Hf2SSeTe2 (Imm2)

This crystal was derived from Sn2SSeTe2 (C2; itself made from SnS2 by substitution) by replacing Sn by Hf.

Our DFT code relaxed the cell in PBEsol, with our DFT code's soft PAW datasets, plane waves to 420 eV, Gaussian smearing of 0.1 eV.

Computing times, on virtual CPUs of a shared AMD EPYC server
Method | k-points | One run
PBEsol (our DFT code) | 7×7×8 | 96 s on 1 CPU
HSE06 (VASP) | 4×4×5 | not given
One run is the wall time to compute the 6-atom cell from scratch, at fixed geometry with those k-points, plus any analysis of its bands, orbitals and charges, which differs between methods.

An atom moved by 0.9 Å as the cell relaxed, so its bonds may not be those that it was built with. The cell's proportions changed by 51% as it relaxed. The formation energy's elemental references include the S8 molecule. The density of states is a broadened average over interpolated bands, and can be 20% or more from the value at the Fermi level itself.

Formation energy (eV/atom): PBEsol gives −0.935
Volume per atom (Å³): PBEsol gives 27.35
Bulk modulus (GPa): PBEsol gives 40
Density of states at E_F (states/eV per atom): PBEsol gives 0.20
Shear modulus (GPa): PBEsol gives 18
Debye temperature from elasticity (K): PBEsol gives 175
Highest phonon at Γ (cm⁻¹): PBEsol gives 256

It has no band gap in PBEsol, and the states at the Fermi level are mainly Te p, Hf d and Se p. r2SCAN in the program VASP has no result, as its relaxation didn't settle in 14 steps. r2SCAN in our DFT code has no result, as its relaxation didn't settle in 14 steps.

At 0 K, PBEsol finds no imaginary vibration at the zone centre.

The crystal is orthorhombic (Imm2). Its primitive cell in POSCAR format:
Hf2SSeTe2
1.0
6.1045 -3.7286 1.533
6.1045 3.7286 1.533
-1.8806 0 3.1332
S Se Hf Te
1 1 2 2
Direct
0.9908 0.0092 0
0.5879 0.4121 0.5
0.9835 0.2748 0.6292
0.7252 0.0165 0.3708
0.4406 0.978 0.7093
0.022 0.5594 0.2907